Relaxed structures: Na2CdSnO4

One point defect at a time was put into Na2CdSnO4: Sn-on-Cd antisite; Na-on-Sn antisite. The perfect cell has 32 atoms. Its lattice was held, and the atoms relaxed.

A neutral Sn-on-Cd antisite in Na2CdSnO4 (P2/m), 32-atom cell, relaxed in r2SCAN:
{"group": "C2/m", "cell": {"a": 11.461, "b": 12.88, "c": 6.607, "beta": 124.97}, "sites": [["Cd", "2d", 0, 0.5, 0.5], ["Cd", "4h", 0, 0.2536, 0.5], ["Na", "2a", 0, 0, 0], ["Na", "2b", 0, 0.5, 0], ["Na", "4g", 0, 0.2473, 0], ["Na", "8j", 0.2427, 0.3738, 0.9903], ["O", "4i", 0.2336, 0, 0.7131], ["O", "4i", 0.2493, 0, 0.2886], ["O", "8j", 0.0234, 0.1163, 0.298], ["O", "8j", 0.0272, 0.3752, 0.2792], ["O", "8j", 0.2484, 0.2482, 0.2824], ["Sn", "2c", 0, 0, 0.5], ["Sn", "8j", 0.2474, 0.3742, 0.496]]}

A neutral Sn-on-Cd antisite in Na2CdSnO4 (P2/m), 32-atom cell, relaxed in PBEsol:
{"group": "C2/m", "cell": {"a": 11.453, "b": 12.888, "c": 6.618, "beta": 124.81}, "sites": [["Cd", "2d", 0, 0.5, 0.5], ["Cd", "4h", 0, 0.2537, 0.5], ["Na", "2a", 0, 0, 0], ["Na", "2b", 0, 0.5, 0], ["Na", "4g", 0, 0.2476, 0], ["Na", "8j", 0.2425, 0.3737, 0.9897], ["O", "4i", 0.2329, 0, 0.7139], ["O", "4i", 0.2493, 0, 0.288], ["O", "8j", 0.0225, 0.1164, 0.2979], ["O", "8j", 0.0267, 0.3753, 0.2796], ["O", "8j", 0.2486, 0.2483, 0.2819], ["Sn", "2c", 0, 0, 0.5], ["Sn", "8j", 0.2474, 0.3742, 0.4961]]}

A neutral Sn-on-Cd antisite in Na2CdSnO4 (P2/m), 32-atom cell, relaxed in r2SCAN+D3(BJ):
{"group": "C2/m", "cell": {"a": 11.41, "b": 12.831, "c": 6.568, "beta": 125.14}, "sites": [["Cd", "2a", 0, 0, 0], ["Cd", "4g", 0, 0.2467, 0], ["Na", "2c", 0, 0, 0.5], ["Na", "2d", 0, 0.5, 0.5], ["Na", "4h", 0, 0.2531, 0.5], ["Na", "8j", 0.2427, 0.1263, 0.9949], ["O", "4i", 0.2354, 0.5, 0.2564], ["O", "4i", 0.2492, 0.5, 0.7119], ["O", "8j", 0.0233, 0.3832, 0.2507], ["O", "8j", 0.0261, 0.1249, 0.2745], ["O", "8j", 0.2482, 0.2516, 0.7155], ["Sn", "2b", 0, 0.5, 0], ["Sn", "8j", 0.2472, 0.1258, 0.4981]]}

A neutral Na-on-Sn antisite in Na2CdSnO4 (P2/m), 32-atom cell, spin-polarized, relaxed in r2SCAN:
{"group": "C2/m", "cell": {"a": 11.461, "b": 12.88, "c": 6.607, "beta": 124.97}, "sites": [["Cd", "8j", 0.2444, 0.1245, 0.4903], ["Na", "2a", 0, 0, 0], ["Na", "2b", 0, 0.5, 0], ["Na", "2c", 0, 0, 0.5], ["Na", "4g", 0, 0.2574, 0], ["Na", "8j", 0.2451, 0.1236, 0.9907], ["O", "4i", 0.2228, 0.5, 0.7193], ["O", "4i", 0.2479, 0.5, 0.2749], ["O", "8j", 0.0026, 0.3771, 0.2918], ["O", "8j", 0.0039, 0.142, 0.2722], ["O", "8j", 0.2233, 0.2519, 0.713], ["Sn", "2d", 0, 0.5, 0.5], ["Sn", "4h", 0, 0.2486, 0.5]]}

A neutral Na-on-Sn antisite in Na2CdSnO4 (P2/m), 32-atom cell, spin-polarized, relaxed in PBEsol:
{"group": "C2/m", "cell": {"a": 11.453, "b": 12.888, "c": 6.618, "beta": 124.81}, "sites": [["Cd", "8j", 0.2447, 0.1243, 0.4918], ["Na", "2a", 0, 0, 0], ["Na", "2b", 0, 0.5, 0], ["Na", "2c", 0, 0, 0.5], ["Na", "4g", 0, 0.2569, 0], ["Na", "8j", 0.2449, 0.1234, 0.9896], ["O", "4i", 0.2237, 0.5, 0.7187], ["O", "4i", 0.2474, 0.5, 0.2756], ["O", "8j", 0.0022, 0.3772, 0.2911], ["O", "8j", 0.0043, 0.142, 0.2721], ["O", "8j", 0.2238, 0.2523, 0.7117], ["Sn", "2d", 0, 0.5, 0.5], ["Sn", "4h", 0, 0.2485, 0.5]]}

A neutral Na-on-Sn antisite in Na2CdSnO4 (P2/m), 32-atom cell, spin-polarized, relaxed in r2SCAN+D3(BJ):
{"group": "C2/m", "cell": {"a": 11.41, "b": 12.831, "c": 6.568, "beta": 125.14}, "sites": [["Cd", "8j", 0.2442, 0.1244, 0.9985], ["Na", "2a", 0, 0, 0], ["Na", "2b", 0, 0.5, 0], ["Na", "2c", 0, 0, 0.5], ["Na", "4g", 0, 0.2576, 0], ["Na", "8j", 0.2452, 0.1234, 0.4999], ["O", "4i", 0.2236, 0.5, 0.7259], ["O", "4i", 0.2479, 0.5, 0.222], ["O", "8j", 0.0024, 0.377, 0.7143], ["O", "8j", 0.0034, 0.1415, 0.7358], ["O", "8j", 0.2243, 0.252, 0.7339], ["Sn", "2d", 0, 0.5, 0.5], ["Sn", "4h", 0, 0.2484, 0.5]]}
